Relaxed structures: Ga2BAs3

One point defect at a time was put into Ga2BAs3: B vacancy; As vacancy (next to 3 B and 1 Ga); B interstitial. The perfect cell has 24 atoms. Its lattice was held, and the atoms relaxed.

A neutral B vacancy in Ga2BAs3 (P3m1), 24-atom cell, relaxed in r2SCAN (VASP):
{"group": "P3m1", "cell": {"a": 7.622, "c": 9.414}, "sites": [["As", "1a", 0, 0, 0.8379], ["As", "1b", "1/3", "2/3", 0.4156], ["As", "1c", "2/3", "1/3", 0.0609], ["As", "3d", 0.1777, 0.3554, 0.0531], ["As", "3d", 0.3286, 0.1643, 0.42], ["As", "3d", 0.5006, 0.0011, 0.7704], ["B", "3d", 0.0142, 0.5071, 0.9896], ["Ga", "1b", "1/3", "2/3", 0.6734], ["Ga", "1c", "2/3", "1/3", 0.3251], ["Ga", "3d", 0.1665, 0.333, 0.315], ["Ga", "3d", 0.3119, 0.156, 0.6828]]}

A neutral B vacancy in Ga2BAs3 (P3m1), 24-atom cell, relaxed in PBE (GPAW):
{"group": "P3m1", "cell": {"a": 7.726, "c": 9.56}, "sites": [["As", "1a", 0, 0, 0.8552], ["As", "1b", "1/3", "2/3", 0.4143], ["As", "1c", "2/3", "1/3", 0.0579], ["As", "3d", 0.1784, 0.3568, 0.0496], ["As", "3d", 0.3283, 0.1642, 0.4208], ["As", "3d", 0.5009, 0.0018, 0.7713], ["B", "3d", 0.0165, 0.5082, 0.988], ["Ga", "1b", "1/3", "2/3", 0.6731], ["Ga", "1c", "2/3", "1/3", 0.3231], ["Ga", "3d", 0.1661, 0.3322, 0.3127], ["Ga", "3d", 0.3053, 0.1527, 0.685]]}

A neutral B interstitial in Ga2BAs3 (P3m1), 24-atom cell, spin-polarized, relaxed in r2SCAN (VASP):
25
Lattice="3.8109 -6.6006 0 3.8109 6.6006 0 0 0 9.4142" pbc="T T T"
B 3.811 -5.91 0.353
As 3.811 4.155 0.547
As 3.811 -2.161 0.555
As 1.925 1.332 0.671
As 5.697 1.332 0.671
Ga 3.811 -2.218 2.968
Ga 3.811 4.454 2.991
Ga 1.916 1.193 3.108
Ga 5.705 1.193 3.108
As 1.938 -1.069 3.854
As 5.684 -1.069 3.854
As 3.811 -4.366 4.04
As 3.811 2.29 4.014
Ga 2.013 -1.205 6.268
Ga 5.609 -1.205 6.268
Ga 3.811 2.2 6.418
Ga 3.811 -4.531 6.477
As 3.811 6.348 7.096
As 3.811 -0.007 7.303
As 1.88 3.248 7.309
As 5.742 3.248 7.309
B 3.811 5.9 9.041
B 1.902 -3.275 9.366
B 5.72 -3.275 9.366
B 3.811 -0.001 9.375

A neutral B interstitial in Ga2BAs3 (P3m1), 24-atom cell, spin-polarized, relaxed in PBE (GPAW):
25
Lattice="3.8631 -6.6911 0 3.8631 6.6911 0 0 0 9.5603" pbc="T T T"
B 3.863 -5.993 0.336
As 3.863 -2.186 0.547
As 3.863 4.197 0.548
As 1.941 1.359 0.659
As 5.785 1.359 0.659
Ga 3.863 -2.244 3.006
Ga 3.863 4.503 3.032
Ga 1.926 1.214 3.144
Ga 5.8 1.214 3.144
As 1.96 -1.082 3.911
As 5.766 -1.082 3.911
As 3.863 -4.415 4.124
As 3.863 2.308 4.069
Ga 2.051 -1.219 6.365
Ga 5.675 -1.219 6.365
Ga 3.863 2.242 6.515
Ga 3.863 -4.609 6.606
As 3.863 6.413 7.238
As 1.959 -3.393 7.439
As 3.863 0.006 7.436
As 1.904 3.298 7.439
B 3.863 5.97 9.203
B 1.925 -3.318 9.507
B 5.801 -3.318 9.507
B 3.863 -0.001 9.515
